Relaxed structures: Fe4NiAl5

Films of Fe4NiAl5 with (110) faces were cut to different thicknesses. Each has the bulk's composition, and bare surfaces. The in-plane lattice was held at the bulk's, and all atoms relaxed.

Fe4NiAl5 (P4/mmm), spin-polarized, relaxed in r2SCAN (doubtful):
{"group": "P4/mmm", "cell": {"a": 3.027, "c": 13.427}, "sites": [["Al", "1d", 0.5, 0.5, 0.5], ["Al", "2h", 0.5, 0.5, 0.1015], ["Al", "2h", 0.5, 0.5, 0.3002], ["Fe", "2g", 0, 0, 0.2062], ["Fe", "2g", 0, 0, 0.3966], ["Ni", "1a", 0, 0, 0]]}

The (110) surface of Fe4NiAl5 (P4/mmm), 4.0 Å film, spin-polarized, relaxed in PBEsol:
20
Lattice="14.1391 0 0 0 4.0385 0 0 0 15.0194" pbc="T T F"
Al 4.387 0 6.033
Al 7.07 0 6.027
Al 9.753 0 6.033
Al 1.42 0 6.399
Al 12.719 0 6.399
Ni 0 2.019 6.633
Fe 3.136 2.019 6.82
Fe 5.751 2.019 6.761
Fe 8.388 2.019 6.761
Fe 11.003 2.019 6.82
Fe 3.136 0 8.199
Fe 11.003 0 8.199
Fe 5.751 0 8.259
Fe 8.388 0 8.259
Ni 0 0 8.387
Al 1.42 2.019 8.621
Al 12.719 2.019 8.621
Al 4.387 2.019 8.986
Al 7.07 2.019 8.992
Al 9.753 2.019 8.986

The (110) surface of Fe4NiAl5 (P4/mmm), 4.0 Å film, spin-polarized, relaxed in r2SCAN:
20
Lattice="13.7517 0 0 0 4.1607 0 0 0 15.0194" pbc="T T F"
Al 4.188 0 5.958
Al 6.876 0 5.989
Al 9.564 0 5.958
Al 1.331 0 6.305
Al 12.42 0 6.305
Ni 0 2.08 6.637
Fe 2.981 2.08 6.762
Fe 5.534 2.08 6.757
Fe 8.218 2.08 6.757
Fe 10.771 2.08 6.762
Fe 2.981 0 8.257
Fe 5.534 0 8.262
Fe 8.218 0 8.262
Fe 10.771 0 8.257
Ni 0 0 8.382
Al 1.331 2.08 8.715
Al 12.42 2.08 8.715
Al 6.876 2.08 9.03
Al 4.188 2.08 9.062
Al 9.564 2.08 9.062

The (110) surface of Fe4NiAl5 (P4/mmm), 6.1 Å film, spin-polarized, relaxed in PBEsol:
30
Lattice="14.1391 0 0 0 4.0385 0 0 0 17.0388" pbc="T T F"
Al 4.239 0 6.345
Al 9.9 0 6.345
Al 1.416 0 6.391
Al 7.07 0 6.377
Al 12.723 0 6.391
Fe 5.65 2.019 6.543
Fe 8.489 2.019 6.543
Ni 0 2.019 6.591
Fe 2.859 2.019 6.556
Fe 11.28 2.019 6.556
Ni 0 0 8.519
Fe 2.863 0 8.519
Fe 5.621 0 8.519
Fe 8.518 0 8.519
Fe 11.276 0 8.519
Al 1.423 2.019 8.519
Al 4.25 2.019 8.519
Al 7.07 2.019 8.519
Al 9.89 2.019 8.519
Al 12.716 2.019 8.519
Ni 0 2.019 10.447
Fe 2.859 2.019 10.483
Fe 5.65 2.019 10.496
Fe 8.489 2.019 10.496
Fe 11.28 2.019 10.483
Al 1.416 0 10.648
Al 12.723 0 10.648
Al 4.239 0 10.694
Al 7.07 0 10.662
Al 9.9 0 10.694

The (110) surface of Fe4NiAl5 (P4/mmm), 6.1 Å film, spin-polarized, relaxed in r2SCAN (doubtful):
30
Lattice="13.7517 0 0 0 4.1607 0 0 0 17.0388" pbc="T T F"
Al 4.145 0 6.197
Al 6.876 0 6.154
Al 9.607 0 6.197
Al 1.34 0 6.41
Al 12.411 0 6.41
Fe 2.809 2.08 6.367
Fe 10.943 2.08 6.367
Fe 5.52 2.08 6.464
Fe 8.232 2.08 6.464
Ni 0 2.08 6.569
Ni 0 0 8.519
Fe 2.882 0 8.519
Fe 5.472 0 8.519
Fe 8.28 0 8.519
Fe 10.87 0 8.519
Al 1.378 2.08 8.519
Al 4.119 2.08 8.519
Al 6.876 2.08 8.519
Al 9.633 2.08 8.519
Al 12.373 2.08 8.519
Ni 0 2.08 10.469
Al 1.34 0 10.629
Al 12.411 0 10.629
Fe 5.52 2.08 10.575
Fe 8.232 2.08 10.575
Fe 2.809 2.08 10.672
Fe 10.943 2.08 10.672
Al 4.145 0 10.841
Al 9.607 0 10.841
Al 6.876 0 10.885

The (110) surface of Fe4NiAl5 (P4/mmm), 8.1 Å film, spin-polarized, relaxed in PBEsol:
40
Lattice="14.1391 0 0 0 4.0385 0 0 0 19.0582" pbc="T T F"
Al 1.399 0 6.329
Al 4.22 0 6.263
Al 7.07 0 6.26
Al 9.919 0 6.263
Al 12.741 0 6.329
Ni 0 2.019 6.612
Fe 2.882 2.019 6.61
Fe 11.257 2.019 6.61
Fe 5.621 2.019 6.667
Fe 8.518 2.019 6.667
Fe 5.644 0 8.333
Fe 8.495 0 8.333
Fe 2.814 0 8.395
Fe 11.325 0 8.395
Ni 0 0 8.453
Al 1.425 2.019 8.585
Al 12.714 2.019 8.585
Al 4.218 2.019 8.66
Al 7.07 2.019 8.665
Al 9.921 2.019 8.66
Al 4.218 0 10.398
Al 7.07 0 10.393
Al 9.921 0 10.398
Al 1.425 0 10.473
Al 12.714 0 10.473
Ni 0 2.019 10.605
Fe 2.814 2.019 10.663
Fe 5.644 2.019 10.725
Fe 8.495 2.019 10.725
Fe 11.325 2.019 10.663
Ni 0 0 12.446
Fe 2.882 0 12.449
Fe 5.621 0 12.391
Fe 8.518 0 12.391
Fe 11.257 0 12.449
Al 1.399 2.019 12.729
Al 12.741 2.019 12.729
Al 4.22 2.019 12.795
Al 7.07 2.019 12.798
Al 9.919 2.019 12.795

The (110) surface of Fe4NiAl5 (P4/mmm), 8.1 Å film, spin-polarized, relaxed in r2SCAN (doubtful):
40
Lattice="13.7517 0 0 0 4.1607 0 0 0 19.0582" pbc="T T F"
Al 6.876 0 5.684
Al 4.117 0 5.793
Al 9.635 0 5.793
Al 1.325 0 6.22
Al 12.427 0 6.22
Fe 5.559 2.08 6.467
Fe 8.193 2.08 6.467
Ni 0 2.08 6.582
Fe 2.933 2.08 6.568
Fe 10.819 2.08 6.568
Fe 5.58 0 7.936
Fe 8.172 0 7.936
Fe 2.893 0 8.165
Fe 10.859 0 8.165
Ni 0 0 8.387
Al 1.391 2.08 8.609
Al 12.36 2.08 8.609
Al 4.219 2.08 8.719
Al 6.876 2.08 8.722
Al 9.533 2.08 8.719
Al 4.219 0 10.339
Al 6.876 0 10.336
Al 9.533 0 10.339
Al 1.391 0 10.449
Al 12.36 0 10.449
Ni 0 2.08 10.671
Fe 2.893 2.08 10.893
Fe 10.859 2.08 10.893
Fe 5.58 2.08 11.122
Fe 8.172 2.08 11.122
Ni 0 0 12.476
Fe 2.933 0 12.49
Fe 10.819 0 12.49
Fe 5.559 0 12.591
Fe 8.193 0 12.591
Al 1.325 2.08 12.838
Al 12.427 2.08 12.838
Al 4.117 2.08 13.265
Al 9.635 2.08 13.265
Al 6.876 2.08 13.375
